Relaxed structures: MgP2TiS6

In a sheet of MgP2TiS6, every Ti atom was replaced by Zr or Sn. Each began in the structure of MgP2TiS6, and the atoms and the in-plane lattice relaxed within its symmetry.

A sheet of MgP2TiS6, spin-polarized, not the ground state, relaxed in PBE:
10
Lattice="6.0939 -0.0008 0 -3.0462 5.2779 0 0 0 16.1691" pbc="T T F"
S 0.981 1.752 6.493
S -2.02 3.552 6.493
S 1.04 5.251 6.493
P 0 0 6.982
Mg 3.047 1.759 8.085
Ti 0 3.518 8.085
P 0 0 9.187
S -0.981 1.752 9.676
S 2.021 3.552 9.676
S -1.038 5.251 9.676

A sheet of MgP2ZrS6, unstable to distortion according to a learned potential, relaxed in PBE:
10
Lattice="6.2019 -0.0009 0 -3.1002 5.3714 0 0 0 16.2222" pbc="T T F"
S 4.151 0.019 6.524
S 1.043 1.766 6.524
S 4.11 3.584 6.524
P 0 0 6.989
Mg 3.101 1.79 8.111
Zr 0 3.581 8.111
P 0 0 9.233
S 2.051 0.019 9.698
S 5.16 1.766 9.698
S 2.093 3.585 9.698

A sheet of MgP2SnS6, relaxed in PBE:
10
Lattice="6.4052 -0.0009 0 -3.2018 5.5475 0 0 0 16.2126" pbc="T T F"
S 4.448 0.221 6.414
S 1.171 1.584 6.414
S 3.99 3.741 6.414
P 0 0 6.987
Mg 3.203 1.849 8.106
Sn 0.001 3.698 8.106
P 0 0 9.225
S 1.957 0.221 9.799
S 5.235 1.583 9.799
S 2.417 3.741 9.799

A sheet of MgP2ZrS6, held on the lattice of MgP2TiS6, relaxed in PBE:
10
Lattice="6.0939 -0.0008 0 -3.0462 5.2779 0 0 0 16.1691" pbc="T T F"
S 4.064 0.03 6.469
S 1.042 1.742 6.469
S 4.036 3.504 6.469
P 0 0 6.961
Mg 3.047 1.759 8.085
Zr 0 3.518 8.085
P 0 0 9.208
S 2.03 0.031 9.7
S 5.053 1.742 9.7
S 2.059 3.504 9.7
